Relaxed structures: B2NP

Biaxial strain was applied to B2NP in the (0001) plane. Positive strain is tensile. Indices refer to the conventional cell of the ordered crystal (R3m). The atoms and the rest of the lattice relaxed, so that the only stress is the imposed one.

B2NP (R3m), relaxed in SOGGA (VASP):
{"group": "R3m", "cell": {"a": 2.892, "c": 28.523}, "sites": [["B", "3a", 0, 0, 0.2611], ["B", "3a", 0, 0, 0.4995], ["B", "3a", 0, 0, 0.7378], ["B", "3a", 0, 0, 0.999], ["N", "3a", 0, 0, 0.6829], ["N", "3a", 0, 0, 0.9449], ["P", "3a", 0, 0, 0.1925], ["P", "3a", 0, 0, 0.4322]]}

B2NP (R3m), relaxed in HISS (our DFT code):
{"group": "R3m", "cell": {"a": 2.888, "c": 28.374}, "sites": [["B", "3a", 0, 0, 0.0011], ["B", "3a", 0, 0, 0.2619], ["B", "3a", 0, 0, 0.5003], ["B", "3a", 0, 0, 0.739], ["N", "3a", 0, 0, 0.0551], ["N", "3a", 0, 0, 0.3169], ["P", "3a", 0, 0, 0.568], ["P", "3a", 0, 0, 0.8078]]}

B2NP (R3m), -0.75% biaxial strain in the (0001) plane, relaxed in r2SCAN (our DFT code):
{"group": "R3m", "cell": {"a": 2.894, "c": 28.592}, "sites": [["B", "3a", 0, 0, 0.0011], ["B", "3a", 0, 0, 0.2617], ["B", "3a", 0, 0, 0.5004], ["B", "3a", 0, 0, 0.7392], ["N", "3a", 0, 0, 0.055], ["N", "3a", 0, 0, 0.3169], ["P", "3a", 0, 0, 0.5679], ["P", "3a", 0, 0, 0.8078]]}

B2NP (R3m), -0.75% biaxial strain in the (0001) plane, relaxed in PBEsol (our DFT code):
{"group": "R3m", "cell": {"a": 2.878, "c": 28.6}, "sites": [["B", "3a", 0, 0, 0.2611], ["B", "3a", 0, 0, 0.4994], ["B", "3a", 0, 0, 0.7378], ["B", "3a", 0, 0, 0.999], ["N", "3a", 0, 0, 0.683], ["N", "3a", 0, 0, 0.945], ["P", "3a", 0, 0, 0.1925], ["P", "3a", 0, 0, 0.4322]]}

B2NP (R3m), -0.75% biaxial strain in the (0001) plane, relaxed in SOGGA (VASP):
{"group": "R3m", "cell": {"a": 2.87, "c": 28.601}, "sites": [["B", "3a", 0, 0, 0.2612], ["B", "3a", 0, 0, 0.4993], ["B", "3a", 0, 0, 0.7376], ["B", "3a", 0, 0, 0.999], ["N", "3a", 0, 0, 0.6829], ["N", "3a", 0, 0, 0.945], ["P", "3a", 0, 0, 0.1927], ["P", "3a", 0, 0, 0.4323]]}

B2NP (R3m), -0.75% biaxial strain in the (0001) plane, relaxed in HSE06 (our DFT code):
{"group": "R3m", "cell": {"a": 2.878, "c": 28.537}, "sites": [["B", "3a", 0, 0, 0.001], ["B", "3a", 0, 0, 0.2621], ["B", "3a", 0, 0, 0.5005], ["B", "3a", 0, 0, 0.7389], ["N", "3a", 0, 0, 0.055], ["N", "3a", 0, 0, 0.317], ["P", "3a", 0, 0, 0.568], ["P", "3a", 0, 0, 0.8076]]}

B2NP (R3m), -0.75% biaxial strain in the (0001) plane, relaxed in HISS (our DFT code):
{"group": "R3m", "cell": {"a": 2.866, "c": 28.426}, "sites": [["B", "3a", 0, 0, 0.2611], ["B", "3a", 0, 0, 0.4995], ["B", "3a", 0, 0, 0.738], ["B", "3a", 0, 0, 0.999], ["N", "3a", 0, 0, 0.6831], ["N", "3a", 0, 0, 0.945], ["P", "3a", 0, 0, 0.1923], ["P", "3a", 0, 0, 0.432]]}

B2NP (R3m), +0.75% biaxial strain in the (0001) plane, relaxed in r2SCAN (our DFT code):
{"group": "R3m", "cell": {"a": 2.937, "c": 28.493}, "sites": [["B", "3a", 0, 0, 0.2606], ["B", "3a", 0, 0, 0.4999], ["B", "3a", 0, 0, 0.7385], ["B", "3a", 0, 0, 0.9988], ["N", "3a", 0, 0, 0.6832], ["N", "3a", 0, 0, 0.945], ["P", "3a", 0, 0, 0.192], ["P", "3a", 0, 0, 0.4319]]}

B2NP (R3m), +0.75% biaxial strain in the (0001) plane, relaxed in PBEsol (our DFT code):
{"group": "R3m", "cell": {"a": 2.922, "c": 28.477}, "sites": [["B", "3a", 0, 0, 0.0011], ["B", "3a", 0, 0, 0.2618], ["B", "3a", 0, 0, 0.5002], ["B", "3a", 0, 0, 0.7391], ["N", "3a", 0, 0, 0.0551], ["N", "3a", 0, 0, 0.3169], ["P", "3a", 0, 0, 0.568], ["P", "3a", 0, 0, 0.8078]]}

B2NP (R3m), +0.75% biaxial strain in the (0001) plane, relaxed in SOGGA (VASP):
{"group": "R3m", "cell": {"a": 2.913, "c": 28.461}, "sites": [["B", "3a", 0, 0, 0.001], ["B", "3a", 0, 0, 0.262], ["B", "3a", 0, 0, 0.5003], ["B", "3a", 0, 0, 0.739], ["N", "3a", 0, 0, 0.0551], ["N", "3a", 0, 0, 0.317], ["P", "3a", 0, 0, 0.5679], ["P", "3a", 0, 0, 0.8077]]}

B2NP (R3m), +0.75% biaxial strain in the (0001) plane, relaxed in HSE06 (our DFT code):
{"group": "R3m", "cell": {"a": 2.922, "c": 28.433}, "sites": [["B", "3a", 0, 0, 0.261], ["B", "3a", 0, 0, 0.4998], ["B", "3a", 0, 0, 0.7382], ["B", "3a", 0, 0, 0.9989], ["N", "3a", 0, 0, 0.6831], ["N", "3a", 0, 0, 0.9449], ["P", "3a", 0, 0, 0.1921], ["P", "3a", 0, 0, 0.4319]]}

B2NP (R3m), +0.75% biaxial strain in the (0001) plane, relaxed in HISS (our DFT code):
{"group": "R3m", "cell": {"a": 2.909, "c": 28.325}, "sites": [["B", "3a", 0, 0, 0.261], ["B", "3a", 0, 0, 0.4998], ["B", "3a", 0, 0, 0.7383], ["B", "3a", 0, 0, 0.9989], ["N", "3a", 0, 0, 0.6831], ["N", "3a", 0, 0, 0.9449], ["P", "3a", 0, 0, 0.1921], ["P", "3a", 0, 0, 0.4319]]}

B2NP (R3m), +1.5% biaxial strain in the (0001) plane, relaxed in r2SCAN (our DFT code):
{"group": "R3m", "cell": {"a": 2.959, "c": 28.446}, "sites": [["B", "3a", 0, 0, 0.0013], ["B", "3a", 0, 0, 0.2613], ["B", "3a", 0, 0, 0.4999], ["B", "3a", 0, 0, 0.7394], ["N", "3a", 0, 0, 0.0551], ["N", "3a", 0, 0, 0.3167], ["P", "3a", 0, 0, 0.5681], ["P", "3a", 0, 0, 0.8081]]}

B2NP (R3m), +1.5% biaxial strain in the (0001) plane, relaxed in PBEsol (our DFT code):
{"group": "R3m", "cell": {"a": 2.944, "c": 28.424}, "sites": [["B", "3a", 0, 0, 0.0011], ["B", "3a", 0, 0, 0.2617], ["B", "3a", 0, 0, 0.5001], ["B", "3a", 0, 0, 0.7391], ["N", "3a", 0, 0, 0.0551], ["N", "3a", 0, 0, 0.3169], ["P", "3a", 0, 0, 0.568], ["P", "3a", 0, 0, 0.8079]]}

B2NP (R3m), +1.5% biaxial strain in the (0001) plane, relaxed in SOGGA (VASP):
{"group": "R3m", "cell": {"a": 2.935, "c": 28.403}, "sites": [["B", "3a", 0, 0, 0.001], ["B", "3a", 0, 0, 0.2618], ["B", "3a", 0, 0, 0.5002], ["B", "3a", 0, 0, 0.739], ["N", "3a", 0, 0, 0.0552], ["N", "3a", 0, 0, 0.317], ["P", "3a", 0, 0, 0.568], ["P", "3a", 0, 0, 0.8078]]}

B2NP (R3m), +1.5% biaxial strain in the (0001) plane, relaxed in HSE06 (our DFT code):
{"group": "R3m", "cell": {"a": 2.943, "c": 28.383}, "sites": [["B", "3a", 0, 0, 0.0012], ["B", "3a", 0, 0, 0.2616], ["B", "3a", 0, 0, 0.5], ["B", "3a", 0, 0, 0.7391], ["N", "3a", 0, 0, 0.0551], ["N", "3a", 0, 0, 0.3169], ["P", "3a", 0, 0, 0.5681], ["P", "3a", 0, 0, 0.808]]}

B2NP (R3m), +1.5% biaxial strain in the (0001) plane, relaxed in HISS (our DFT code):
{"group": "R3m", "cell": {"a": 2.931, "c": 28.277}, "sites": [["B", "3a", 0, 0, 0.2609], ["B", "3a", 0, 0, 0.5], ["B", "3a", 0, 0, 0.7384], ["B", "3a", 0, 0, 0.9988], ["N", "3a", 0, 0, 0.6832], ["N", "3a", 0, 0, 0.9449], ["P", "3a", 0, 0, 0.192], ["P", "3a", 0, 0, 0.4318]]}

B2NP (R3m), +1.5% biaxial strain in the (0001) plane, other dimensions held, relaxed in r2SCAN (our DFT code):
{"group": "R3m", "cell": {"a": 2.959, "c": 28.541}, "sites": [["B", "3a", 0, 0, 0.0013], ["B", "3a", 0, 0, 0.2614], ["B", "3a", 0, 0, 0.5], ["B", "3a", 0, 0, 0.7394], ["N", "3a", 0, 0, 0.055], ["N", "3a", 0, 0, 0.3167], ["P", "3a", 0, 0, 0.5681], ["P", "3a", 0, 0, 0.8081]]}

B2NP (R3m), +1.5% biaxial strain in the (0001) plane, other dimensions held, relaxed in PBEsol (our DFT code):
{"group": "R3m", "cell": {"a": 2.944, "c": 28.535}, "sites": [["B", "3a", 0, 0, 0.0011], ["B", "3a", 0, 0, 0.2617], ["B", "3a", 0, 0, 0.5001], ["B", "3a", 0, 0, 0.7391], ["N", "3a", 0, 0, 0.0551], ["N", "3a", 0, 0, 0.3169], ["P", "3a", 0, 0, 0.5681], ["P", "3a", 0, 0, 0.8079]]}

B2NP (R3m), +1.5% biaxial strain in the (0001) plane, other dimensions held, relaxed in SOGGA (VASP):
{"group": "R3m", "cell": {"a": 2.935, "c": 28.526}, "sites": [["B", "3a", 0, 0, 0.001], ["B", "3a", 0, 0, 0.2618], ["B", "3a", 0, 0, 0.5002], ["B", "3a", 0, 0, 0.739], ["N", "3a", 0, 0, 0.0551], ["N", "3a", 0, 0, 0.317], ["P", "3a", 0, 0, 0.568], ["P", "3a", 0, 0, 0.8078]]}

B2NP (R3m), +1.5% biaxial strain in the (0001) plane, other dimensions held, relaxed in HSE06 (our DFT code):
{"group": "R3m", "cell": {"a": 2.943, "c": 28.481}, "sites": [["B", "3a", 0, 0, 0.0012], ["B", "3a", 0, 0, 0.2617], ["B", "3a", 0, 0, 0.5001], ["B", "3a", 0, 0, 0.7391], ["N", "3a", 0, 0, 0.055], ["N", "3a", 0, 0, 0.3168], ["P", "3a", 0, 0, 0.5682], ["P", "3a", 0, 0, 0.808]]}

B2NP (R3m), +1.5% biaxial strain in the (0001) plane, other dimensions held, relaxed in HISS (our DFT code):
{"group": "R3m", "cell": {"a": 2.931, "c": 28.375}, "sites": [["B", "3a", 0, 0, 0.2609], ["B", "3a", 0, 0, 0.4999], ["B", "3a", 0, 0, 0.7384], ["B", "3a", 0, 0, 0.9988], ["N", "3a", 0, 0, 0.6832], ["N", "3a", 0, 0, 0.9449], ["P", "3a", 0, 0, 0.192], ["P", "3a", 0, 0, 0.4318]]}
